Ti2WCu (P4/mmm)

Ti2WCu was built from Ti2WAl (P4/mmm) by replacing Al by Cu.

Our DFT code relaxed the cell in r2SCAN, with our DFT code's soft PAW datasets, plane waves to 500 eV, Gaussian smearing of 0.1 eV. A copy was also relaxed with the hybrid HSE06 (our DFT code).

Computing times, on virtual CPUs of a shared AMD EPYC server
Method | k-points | One run
r2SCAN (our DFT code) | 12×12×7 | 28 s on 1 CPU
r2SCAN+rVV10 (our DFT code) | 12×12×7 | 14 s on 1 CPU
r2SCAN-L (VASP) | 12×12×7 | not given
HSE06 (our DFT code) | 10×10×6 | 26 s on 4 CPUs
One run is the wall time to compute the 4-atom cell from scratch, at fixed geometry with those k-points, plus any analysis of its bands, orbitals and charges, which differs between methods.

The plasma energy is the unscreened one, from the bands' slopes on the Fermi surface, which was sampled on a fine grid of its own, and not on the k-mesh. It is not the plasmon's energy, which is shifted by transitions between bands. Among metals that have been measured, Drude fits to optical data mostly come within 10% of such values for simple and noble metals. They are up to about 40% lower for transition metals and their compounds, and lower still for strongly correlated ones. The mean over directions is a root mean square. Spin-orbit coupling can matter with W: in tests on metals with 5d elements, it lowered the plasma energy by 5% typically and 17% at most. The resistivity is only the part that phonons cause in a perfect, ordered crystal, by the Boltzmann equation with harmonic phonons and no thermal expansion. In tests, half of 74 compounds measured 1.1 to 2 times r2SCAN's value, or 1.2 to 2.1 times PBEsol's, in part from their defects. A quarter measured more, carbides often several times as much, and a few about a third less than was computed. Spin-orbit coupling is left out, and can matter with W: in tests with Ta, W, Re, Ir and Pt, leaving it out put the resistivity 4 to 36% low. The mean over directions is the inverse of the mean conductivity, and is near a polycrystal's value. HSE06 tends to make a metal's bands too wide and its moments too large, so a GGA is often nearer to measurement.

Method | Formation energy (eV/atom) | Volume per atom (Å³) | Resistivity from phonons at 300 K (mean over directions), in μΩ cm | Drude plasma energy (mean over directions), in eV
r2SCAN | −0.056 | 15.17 | 31.1 | 4.72
HSE06 | −0.003 | 15.32 | n/a | n/a

It has no band gap in r2SCAN. It has none in HSE06 either.

At 0 K, r2SCAN finds no imaginary vibration in a supercell of 128 atoms.

The crystal is tetragonal, P4/mmm (No. 123), with a = 3.175 Å, c = 6.018 Å. Its sites are Cu 1d (1/2, 1/2, 1/2); Ti 2g (0, 0, 0.247); W 1c (1/2, 1/2, 0).